Computed properties of Mg3Cd2ZnSe6 (P3m1)

This crystal was built from Mg3Cd2ZnS6 (P3m1; itself made from CdS by substitution) by replacing S by Se.

Our DFT code relaxed the cell in r2SCAN, with our DFT code's soft PAW datasets, plane waves to 500 eV, Gaussian smearing of 0.02 eV. That geometry also served for the hybrid HSE06 (our DFT code).

Computing times, on virtual CPUs of a shared AMD EPYC server
Method | k-points | One run
r2SCAN (our DFT code) | 8×8×2 | 2.1 min on 1 CPU
r2SCAN+D3(BJ)-ATM (our DFT code) | 8×8×2 | 85 s on 1 CPU
LMBJ (VASP) | 8×8×2 | not given
HISS (our DFT code) | 4×4×1 | 56 s on 2 CPUs
HSE06 (our DFT code) | 4×4×1 | 48 s on 2 CPUs
One run is the wall time to compute the 12-atom cell from scratch, at fixed geometry with those k-points, plus any analysis of its bands, orbitals and charges, which differs between methods.

For the thermal conductivity, force constants were fitted to randomly displaced supercells, with k-meshes of their own, for the phonons' Boltzmann equation with three-phonon, four-phonon and isotope scattering. The crystal is perfect, ordered and at its 0 K volume, and conduction and scattering by electrons are left out. With r2SCAN or PBEsol, half of about 90 measured crystals came within a fifth and nine in ten within a factor of 2, not counting the softest and most anharmonic, for which no value is given. A random alloy can conduct several times less than an ordered one, and tens of times less if its masses differ widely. A learned potential lacks long-range dipole forces, and is typically 10 to 25% from DFT.

data_Mg3Cd2ZnSe6
_symmetry_space_group_name_H-M 'P3m1'
_symmetry_Int_Tables_number 156
_cell_length_a 4.218
_cell_length_b 4.218
_cell_length_c 20.673
_cell_angle_alpha 90
_cell_angle_beta 90
_cell_angle_gamma 120
loop_
_atom_site_label
_atom_site_fract_x
_atom_site_fract_y
_atom_site_fract_z
Mg1 0 0 0.0016
Mg2 0.3333 0.6667 0.8366
Mg3 0 0 0.6714
Se1 0.3333 0.6667 0.2806
Se2 0 0 0.1268
Se3 0.3333 0.6667 0.6316
Se4 0 0 0.4557
Se5 0.3333 0.6667 0.9612
Se6 0 0 0.7961
Zn1 0.3333 0.6667 0.1617
Cd1 0.3333 0.6667 0.5032
Cd2 0 0 0.3275

Band gap (eV): r2SCAN gives 1.66, HSE06 gives 2.12
Formation energy (eV/atom): r2SCAN gives −1.117
Volume per atom (Å³): r2SCAN gives 26.55
Mean lattice thermal conductivity at 300 K (W/(m K)): r2SCAN gives 5.74

In r2SCAN the gap is direct; the valence edge is mainly Se p; the conduction edge is mainly Cd s, Se s and Zn s. Local-orbital LDA in the program GPAW disagrees on the band gap, giving 0.89 eV. OptB86b-vdW in the program VASP disagrees on the band gap, giving 1.06 eV.

At 0 K, r2SCAN finds no imaginary vibration at the zone centre, though PBEsol in our DFT code finds a vibration that is very soft or unstable.